Relaxed structures: GaInAl2N4

Hydrostatic pressure was applied to GaInAl2N4. The atoms and the lattice relaxed at each pressure.

GaInAl2N4 (P4/mmm), at 2 GPa, relaxed in PBEsol (VASP):
{"group": "P4/mmm", "cell": {"a": 3.031, "c": 8.506}, "sites": [["Al", "2g", 0, 0, 0.2347], ["Ga", "1c", 0.5, 0.5, 0], ["In", "1d", 0.5, 0.5, 0.5], ["N", "1a", 0, 0, 0], ["N", "1b", 0, 0, 0.5], ["N", "2h", 0.5, 0.5, 0.2352]]}

GaInAl2N4 (P4/mmm), at 4 GPa, relaxed in PBEsol (VASP):
{"group": "P4/mmm", "cell": {"a": 3.023, "c": 8.481}, "sites": [["Al", "2g", 0, 0, 0.235], ["Ga", "1c", 0.5, 0.5, 0], ["In", "1d", 0.5, 0.5, 0.5], ["N", "1a", 0, 0, 0], ["N", "1b", 0, 0, 0.5], ["N", "2h", 0.5, 0.5, 0.2354]]}

GaInAl2N4 (P4/mmm), at 8 GPa, relaxed in PBEsol (VASP):
{"group": "P4/mmm", "cell": {"a": 3.007, "c": 8.435}, "sites": [["Al", "2g", 0, 0, 0.2356], ["Ga", "1c", 0.5, 0.5, 0], ["In", "1d", 0.5, 0.5, 0.5], ["N", "1a", 0, 0, 0], ["N", "1b", 0, 0, 0.5], ["N", "2h", 0.5, 0.5, 0.2357]]}
